Ca2GeSi (Amm2)

This crystal was derived from Ca2GaSi (Amm2) by replacing Ga by Ge.

r2SCAN: meta-GGA DFT (our DFT code), gave the structure
PBEsol: plane-wave DFT (our DFT code), relaxed for itself

Computing times, on virtual CPUs of a shared AMD EPYC server
Method | k-points | One run
r2SCAN (our DFT code) | 9×9×9 | 59 s on 1 CPU
PBEsol (our DFT code) | 9×9×9 | 32 s on 1 CPU
SCAN (VASP) | 9×9×9 | not given
r2SCAN-L (VASP) | 9×9×9 | not given
HSE06 (our DFT code) | 7×7×7 | 84 s on 2 CPUs
HISS (our DFT code) | 7×7×7 | 92 s on 2 CPUs
One run is the wall time to compute the 4-atom cell from scratch, at fixed geometry with those k-points, plus any analysis of its bands, orbitals and charges, which differs between methods.

The plasma energy is the unscreened one, from the bands' slopes on the Fermi surface, which was sampled on a fine grid of its own, and not on the k-mesh. It is not the plasmon's energy, which is shifted by transitions between bands. Among metals that have been measured, Drude fits to optical data mostly come within 10% of such values for simple and noble metals. They are up to about 40% lower for transition metals and their compounds, and lower still for strongly correlated ones. The mean over directions is a root mean square. The resistivity is only the part that phonons cause in a perfect, ordered crystal, by the Boltzmann equation with harmonic phonons and no thermal expansion. In tests, half of 74 compounds measured 1.1 to 2 times r2SCAN's value, or 1.2 to 2.1 times PBEsol's, in part from their defects. A quarter measured more, carbides often several times as much, and a few about a third less than was computed. The mean over directions is the inverse of the mean conductivity, and is near a polycrystal's value.

Property | Method and value
Formation energy (eV/atom) | r2SCAN gives −0.678, PBEsol gives −0.644
Volume per atom (Å³) | r2SCAN gives 24.14, PBEsol gives 23.49
Resistivity from phonons at 300 K (mean over directions), in μΩ cm | r2SCAN gives 38.5, PBEsol gives 34.6
Drude plasma energy (mean over directions), in eV | r2SCAN gives 2.76, PBEsol gives 3.04

It has no band gap in r2SCAN. It has none in HSE06 or HISS either.

At 0 K, r2SCAN finds no imaginary vibration in a supercell of 108 atoms.

The crystal is orthorhombic (Amm2). Its primitive cell in POSCAR format:
Ca2GeSi
1.0
3.9569 0 0
0 2.2744 5.3656
0 -2.2744 5.3656
Si Ca Ge
1 2 1
Direct
0.5 0.4324 0.4324
0 0.9976 0.9976
0.5 0.7229 0.7229
0 0.2883 0.2883